Relaxed structures: CuCdAsBr

One point defect at a time was put into a sheet of CuCdAsBr: Cu vacancy; As vacancy. The perfect cell has 36 atoms. Its lattice was held, and the atoms relaxed.

A neutral Cu vacancy in a sheet of CuCdAsBr, 36-atom cell, relaxed in PBEsol:
35
Lattice="11.7142 0 0 -5.8571 10.1448 0 0 0 17.0327" pbc="T T F"
Br 1.944 1.132 6.342
Br 9.77 1.132 6.342
Br 0 4.5 6.342
Br 5.857 1.141 6.361
Br 3.905 4.509 6.394
Br 7.81 4.509 6.394
Br -1.964 7.884 6.361
Br 1.964 7.884 6.361
Br 5.857 7.891 6.394
Cd 3.9 0.003 7.918
Cd 7.814 0.003 7.918
Cd 1.966 3.389 7.925
Cd 9.748 3.389 7.925
Cd 0 6.758 7.918
Cd 5.857 10.129 7.925
Cd 5.857 3.361 7.981
Cd -3.887 6.774 7.981
Cd 3.887 6.774 7.981
Cu 3.733 2.401 10.116
Cu 7.982 2.401 10.116
Cu -1.993 5.414 10.116
Cu 1.993 5.414 10.116
Cu 5.857 5.636 10.095
Cu -4.118 9.093 10.116
Cu 4.118 9.093 10.116
Cu 0 9.018 10.165
As 0 0.639 10.433
As -1.399 3.062 10.433
As 1.399 3.062 10.433
As 3.822 0.048 10.47
As 7.892 0.048 10.47
As 5.857 3.326 10.544
As 0 6.668 10.47
As -3.857 6.791 10.544
As 3.857 6.791 10.544
